Crystal record: Ca2ZrTiO6 (C2/m)

This crystal was derived from SrRuO3 (Pnma) by replacing Ru by Ti, then replacing Sr by Ca, then replacing 50% of the Ti by Zr in an ordered pattern.

How was it computed?
Structure relaxed by PBE in the program VASP. Also run on that structure: G0W0@PBE (VASP). Relaxed separately: local-orbital PBE+U (SIESTA; U = 3 eV on Ti 3d).

Computing times, on virtual CPUs of a shared server
Method | k-points | One run
PBE (VASP) | 7×7×7 | not given
PBE+U (SIESTA) | 7×7×7 | 3 min on 4 CPUs
r2SCAN (VASP) | 7×7×7 | not given
HSE06 (VASP) | 4×4×4 | not given
G0W0@PBE (VASP) | 3×3×3 | not given
One run is the wall time to compute the 10-atom cell from scratch, at fixed geometry with those k-points, plus any analysis of its bands, orbitals and charges, which differs between methods.

A machine-learned potential finds that this structure, once disturbed, distorts and gains at least 17 meV per atom. The G0W0@PBE gap is rough, as its k-mesh is coarse.

Where are the atoms?
The crystal is monoclinic (C2/m). Its primitive cell in extended XYZ format, in Å:
10
Lattice="2.8177 -3.924 2.7752 -2.8177 3.9551 2.8189 -2.8177 -3.9551 -2.8189" pbc="T T T"
O -1.375 0.448 1.447
O -1.375 -0.417 4.147
O -1.443 -4.372 1.328
O -1.443 -3.507 -1.372
O -2.818 -2.031 0.555
O 0 -1.893 2.22
Ca -2.818 1.976 2.697
Ca 0 -5.9 0.078
Zr -2.818 0 0
Ti 0 0.016 2.797

What does the calculation predict?
Property | Method and value
Band gap (eV) | PBE gives 2.76, G0W0@PBE gives 4.39, PBE+U gives 3.00
Formation energy (eV/atom) | PBE gives −3.218
Volume per atom (Å³) | PBE gives 12.42, PBE+U gives 12.53
Harmonic-mean electron mass (m_e) | PBE gives 0.857, PBE+U gives 0.857

In PBE the gap is nearly direct; the valence edge is mainly O p; the conduction edge is mainly Ti d and Zr d.

What is known of its stability?
At 0 K, the machine-learned potential SevenNet-l3i5 finds it unstable, with imaginary vibration in a supercell of 80 atoms (down to 107i cm⁻¹).